Relaxed structures: TaCo7

In TaCo7, one Ta atom in 4 was replaced by Mo or Hf. All runs used one cell of 32 atoms, in which the atoms and the lattice relaxed.

TaCo7 (Fm-3m), spin-polarized, relaxed in r2SCAN+rVV10:
{"group": "Fm-3m", "cell": {"a": 7.139}, "sites": [["Co", "4b", 0, 0, 0.5], ["Co", "24d", 0, 0.25, 0.25], ["Ta", "4a", 0, 0, 0]]}

Mo substituting for Ta in TaCo7 (Fm-3m), 1 in 4, spin-polarized, relaxed in r2SCAN:
{"group": "Pm-3m", "cell": {"a": 7.15}, "sites": [["Co", "1b", 0.5, 0.5, 0.5], ["Co", "3d", 0, 0, 0.5], ["Co", "12i", 0, 0.2475, 0.2475], ["Co", "12j", 0.2496, 0.2496, 0.5], ["Mo", "1a", 0, 0, 0], ["Ta", "3c", 0, 0.5, 0.5]]}

Mo substituting for Ta in TaCo7 (Fm-3m), 1 in 4, spin-polarized, relaxed in PBEsol:
{"group": "Pm-3m", "cell": {"a": 7.075}, "sites": [["Co", "1b", 0.5, 0.5, 0.5], ["Co", "3d", 0, 0, 0.5], ["Co", "12i", 0, 0.2473, 0.2473], ["Co", "12j", 0.2493, 0.2493, 0.5], ["Mo", "1a", 0, 0, 0], ["Ta", "3c", 0, 0.5, 0.5]]}

Mo substituting for Ta in TaCo7 (Fm-3m), 1 in 4, spin-polarized, relaxed in r2SCAN+rVV10 (doubtful):
{"group": "Pm-3m", "cell": {"a": 7.119}, "sites": [["Co", "1b", 0.5, 0.5, 0.5], ["Co", "3d", 0, 0, 0.5], ["Co", "12i", 0, 0.2474, 0.2474], ["Co", "12j", 0.2494, 0.2494, 0.5], ["Mo", "1a", 0, 0, 0], ["Ta", "3c", 0, 0.5, 0.5]]}

Hf substituting for Ta in TaCo7 (Fm-3m), 1 in 4, spin-polarized, relaxed in r2SCAN:
{"group": "Pm-3m", "cell": {"a": 7.195}, "sites": [["Co", "1b", 0.5, 0.5, 0.5], ["Co", "3d", 0, 0, 0.5], ["Co", "12i", 0, 0.2529, 0.2529], ["Co", "12j", 0.2507, 0.2507, 0.5], ["Hf", "1a", 0, 0, 0], ["Ta", "3c", 0, 0.5, 0.5]]}

Hf substituting for Ta in TaCo7 (Fm-3m), 1 in 4, spin-polarized, relaxed in PBEsol:
{"group": "Pm-3m", "cell": {"a": 7.109}, "sites": [["Co", "1b", 0.5, 0.5, 0.5], ["Co", "3d", 0, 0, 0.5], ["Co", "12i", 0, 0.253, 0.253], ["Co", "12j", 0.2505, 0.2505, 0.5], ["Hf", "1a", 0, 0, 0], ["Ta", "3c", 0, 0.5, 0.5]]}

Hf substituting for Ta in TaCo7 (Fm-3m), 1 in 4, spin-polarized, relaxed in r2SCAN+rVV10:
{"group": "Pm-3m", "cell": {"a": 7.167}, "sites": [["Co", "1b", 0.5, 0.5, 0.5], ["Co", "3d", 0, 0, 0.5], ["Co", "12i", 0, 0.2528, 0.2528], ["Co", "12j", 0.2506, 0.2506, 0.5], ["Hf", "1a", 0, 0, 0], ["Ta", "3c", 0, 0.5, 0.5]]}
